Relaxed structures: InGa3Al2N6

In InGa3Al2N6, one N atom in 18 (next to 3 Ga and 1 In) was replaced by C, O or Ge. All runs used one cell of 36 atoms, in which the atoms and the lattice relaxed.

C substituting for N (next to 3 Ga and 1 In) in InGa3Al2N6 (P3m1), 1 in 18, spin-polarized, relaxed in PBEsol (VASP):
{"group": "P31m", "cell": {"a": 5.544, "c": 15.887}, "sites": [["Al", "1a", 0, 0, 0.8349], ["Al", "2b", "1/3", "2/3", 0.8351], ["Al", "3c", 0, 0.3328, 0.9919], ["C", "1a", 0, 0, 0.1963], ["Ga", "3c", 0, 0.3341, 0.5119], ["Ga", "3c", 0, 0.6668, 0.6751], ["Ga", "3c", 0, 0.6688, 0.1521], ["In", "1a", 0, 0, 0.3299], ["In", "2b", "1/3", "2/3", 0.3288], ["N", "1a", 0, 0, 0.7159], ["N", "2b", "1/3", "2/3", 0.1939], ["N", "2b", "1/3", "2/3", 0.7159], ["N", "3c", 0, 0.333, 0.8721], ["N", "3c", 0, 0.3353, 0.3912], ["N", "3c", 0, 0.6648, 0.0283], ["N", "3c", 0, 0.6672, 0.5524]]}

O substituting for N (next to 3 Ga and 1 In) in InGa3Al2N6 (P3m1), 1 in 18, relaxed in PBEsol (VASP):
{"group": "P31m", "cell": {"a": 5.553, "c": 15.935}, "sites": [["Al", "1a", 0, 0, 0.1658], ["Al", "2b", "1/3", "2/3", 0.1658], ["Al", "3c", 0, 0.3331, 0.0091], ["Ga", "3c", 0, 0.3342, 0.4877], ["Ga", "3c", 0, 0.6565, 0.8491], ["Ga", "3c", 0, 0.6668, 0.3253], ["In", "1a", 0, 0, 0.6643], ["In", "2b", "1/3", "2/3", 0.6681], ["N", "1a", 0, 0, 0.2836], ["N", "2b", "1/3", "2/3", 0.2837], ["N", "2b", "1/3", "2/3", 0.8065], ["N", "3c", 0, 0.3333, 0.1275], ["N", "3c", 0, 0.3364, 0.6081], ["N", "3c", 0, 0.6668, 0.9714], ["N", "3c", 0, 0.6673, 0.4469], ["O", "1a", 0, 0, 0.8125]]}

Ge substituting for N (next to 3 Ga and 1 In) in InGa3Al2N6 (P3m1), 1 in 18, spin-polarized, relaxed in PBEsol (VASP):
{"group": "P31m", "cell": {"a": 5.606, "c": 16.14}, "sites": [["Al", "1a", 0, 0, 0.168], ["Al", "2b", "1/3", "2/3", 0.1677], ["Al", "3c", 0, 0.6691, 0.0137], ["Ga", "3c", 0, 0.332, 0.3246], ["Ga", "3c", 0, 0.3682, 0.8566], ["Ga", "3c", 0, 0.6583, 0.4843], ["Ge", "1a", 0, 0, 0.7909], ["In", "1a", 0, 0, 0.639], ["In", "2b", "1/3", "2/3", 0.6694], ["N", "1a", 0, 0, 0.2842], ["N", "2b", "1/3", "2/3", 0.2846], ["N", "2b", "1/3", "2/3", 0.8083], ["N", "3c", 0, 0.3286, 0.4448], ["N", "3c", 0, 0.3393, 0.9778], ["N", "3c", 0, 0.6453, 0.6032], ["N", "3c", 0, 0.668, 0.1309]]}
